Relaxed structures: InScO3

Films of InScO3 with (001) faces were cut to different thicknesses. Each has the bulk's composition, and bare surfaces. Indices refer to the conventional cell of the ordered crystal (C2/m). The in-plane lattice was held at the bulk's, and all atoms relaxed.

The (001) surface of InScO3 (C2/m), 6.6 Å film, relaxed in PBE (VASP):
10
Lattice="3.2532 0 0 -1.6266 6.0503 0 0 0 17.6618" pbc="T T F"
O 1.627 3.483 6.611
O 1.627 0.541 6.68
In 0 1.876 6.895
Sc 0 4.727 7.564
O 1.627 5.179 8.791
O 0 2.771 8.871
Sc 1.627 3.223 10.097
In 0 0.023 10.767
O 1.627 1.358 10.982
O 0 4.466 11.051

The (001) surface of InScO3 (C2/m), 13.3 Å film, relaxed in PBE (VASP):
20
Lattice="3.2532 0 0 -1.6266 6.0503 0 0 0 24.2973" pbc="T T F"
O 1.627 3.415 6.606
O 1.627 0.448 6.72
In 0 1.8 6.848
Sc 0 4.634 7.632
O 0 2.677 8.811
O 1.627 5.001 8.91
Sc 1.627 3 10.029
O 1.627 1.149 10.786
In 1.627 5.894 10.925
O 0 4.116 11.177
O 1.627 5.733 13.12
In 0 3.956 13.373
O 1.627 2.65 13.511
Sc 1.627 0.799 14.269
O 0 4.849 15.387
O 0 1.122 15.486
Sc 1.627 5.215 16.665
In 0 1.999 17.45
O 1.627 3.351 17.578
O 1.627 0.384 17.692

The (001) surface of InScO3 (C2/m), 19.9 Å film, relaxed in PBE (VASP):
30
Lattice="3.2532 0 0 -1.6266 6.0503 0 0 0 30.9329" pbc="T T F"
O 1.627 3.402 6.598
O 1.627 0.431 6.713
In 0 1.786 6.832
Sc 0 4.62 7.633
O 0 2.655 8.796
O 1.627 4.976 8.917
Sc 1.627 2.969 10.009
O 1.627 1.118 10.766
In 1.627 5.869 10.944
O 0 4.07 11.175
O 1.627 5.689 13.131
In 0 3.865 13.344
O 1.627 2.557 13.545
Sc 1.627 0.712 14.335
O 0 4.744 15.329
O 0 0.955 15.604
Sc 1.627 4.986 16.598
O 1.627 3.142 17.388
In 0 1.834 17.589
O 1.627 0.009 17.802
O 0 1.629 19.758
In 0 5.88 19.989
O 1.627 4.58 20.166
Sc 1.627 2.729 20.924
O 1.627 0.723 22.016
O 0 3.043 22.137
Sc 0 1.078 23.299
In 0 3.913 24.101
O 1.627 5.267 24.22
O 1.627 2.297 24.335
